Relaxed structures: WSnS3Se

The amount of Ga in WSnS3Se was varied, by putting it in place of one Sn atom (next to 6 S) in cells of 48 and 24 atoms. In each cell the atoms and the lattice relaxed.

Ga substituting for Sn (next to 6 S) in WSnS3Se (Pmm2), 12.5% Ga, relaxed in rVV10 (doubtful: the k-mesh, or the interpolation on it, may be too coarse):
{"group": "Amm2", "cell": {"a": 11.011, "b": 13.653, "c": 14.03}, "sites": [["Ga", "2b", 0.5, 0, 0.0432], ["S", "4c", 0.1402, 0, 0.5468], ["S", "4c", 0.1405, 0, 0.0461], ["S", "4c", 0.3621, 0, 0.7053], ["S", "4c", 0.3635, 0, 0.2026], ["S", "8f", 0.1402, 0.25, 0.5465], ["S", "8f", 0.3625, 0.2495, 0.2055], ["S", "8f", 0.3627, 0.1248, 0.4036], ["S", "8f", 0.3641, 0.1223, 0.9043], ["Se", "8f", 0.1471, 0.1246, 0.3452], ["Se", "8f", 0.1481, 0.1255, 0.8455], ["Sn", "2a", 0, 0, 0.2028], ["Sn", "2a", 0, 0, 0.7048], ["Sn", "2b", 0.5, 0, 0.5391], ["Sn", "4d", 0, 0.2498, 0.7039], ["Sn", "4e", 0.5, 0.2456, 0.0377], ["W", "4d", 0, 0.1248, 0.4845], ["W", "4d", 0, 0.125, 0.9843], ["W", "4e", 0.5, 0.1237, 0.271], ["W", "4e", 0.5, 0.1249, 0.7717]]}

Ga substituting for Sn (next to 6 S) in WSnS3Se (Pmm2), 25% Ga, relaxed in rVV10 (doubtful: the k-mesh, or the interpolation on it, may be too coarse):
{"group": "Amm2", "cell": {"a": 10.857, "b": 6.763, "c": 14.286}, "sites": [["Ga", "2b", 0.5, 0, 0.3261], ["S", "4c", 0.1427, 0, 0.8282], ["S", "4c", 0.1428, 0, 0.3295], ["S", "4c", 0.3606, 0, 0.6701], ["S", "4c", 0.3612, 0, 0.1712], ["S", "8f", 0.3629, 0.2468, 0.4727], ["Se", "8f", 0.1489, 0.2479, 0.0278], ["Sn", "2a", 0, 0, 0.1763], ["Sn", "2a", 0, 0, 0.6738], ["Sn", "2b", 0.5, 0, 0.8354], ["W", "4d", 0, 0.2489, 0.8901], ["W", "4e", 0.5, 0.2484, 0.1042]]}
